Computed properties of LiVBr4 (I41md)

LiVBr4 was derived from LiVF4 (I41md) by replacing F by Br.

We optimised the atoms and lattice with plane-wave PBEsol in VASP, keeping the symmetry. We then ran r2SCAN (VASP) on the result.

Computing times, on virtual CPUs of a shared server
Method | k-points | One run
PBEsol (VASP) | 6×6×6 | 3.8 min on 8 CPUs
r2SCAN (VASP) | 6×6×6 | 6.7 min on 12 CPUs
HSE03 (VASP) | 3×3×3 | 8.6 min on 16 CPUs
One run is the wall time to compute the 12-atom cell from scratch, at fixed geometry with those k-points, plus any analysis of its bands, orbitals and charges, which differs between methods.

The density of states is a broadened average over interpolated bands, and can be 20% or more from the value at the Fermi level itself. The orbitals' densities at the program's own Fermi level add up to more than the PBEsol density of states. Two such values in three are over 10% too low, and some by half. The formation energy's elemental references include the Br2 molecule. Bulk LiVBr4 was computed with parallel spins. At its relaxed geometry under PBEsol, one antiparallel start ends about 100 meV per magnetic atom higher, and no other order was tried.

Property | PBEsol | r2SCAN
Band gap (eV) | 0.00 | 0.51
Formation energy (eV/atom) | −1.172 | n/a
Spin moment per atom (μB) | 0.33 | 0.33
Volume per atom (Å³) | 23.59 | n/a
Density of states within 0.4 eV of E_F (states/eV per atom) | 0.53 | n/a

It has no band gap in PBEsol, and the states at the Fermi level are mainly V d.

The crystal is tetragonal (I41md). Its primitive cell in fractional coordinates:
a, b, c = 7.181, 7.181, 7.181 Å; α, β, γ = 106.86°, 106.86°, 114.83°
Li 0.2312 0.7312 0.5
Li 0.4812 0.4812 0
Br 0.7628 0.9614 0.1986
Br 0.7628 0.5643 0.8014
Br 0.2383 0.0374 0.7991
Br 0.1892 0.4883 0.7009
Br 0.7114 0.0128 0.6986
Br 0.3143 0.0128 0.3014
Br 0.7874 0.4883 0.2991
Br 0.2383 0.4392 0.2009
V 0.766 0.266 0.5
V 0.016 0.016 0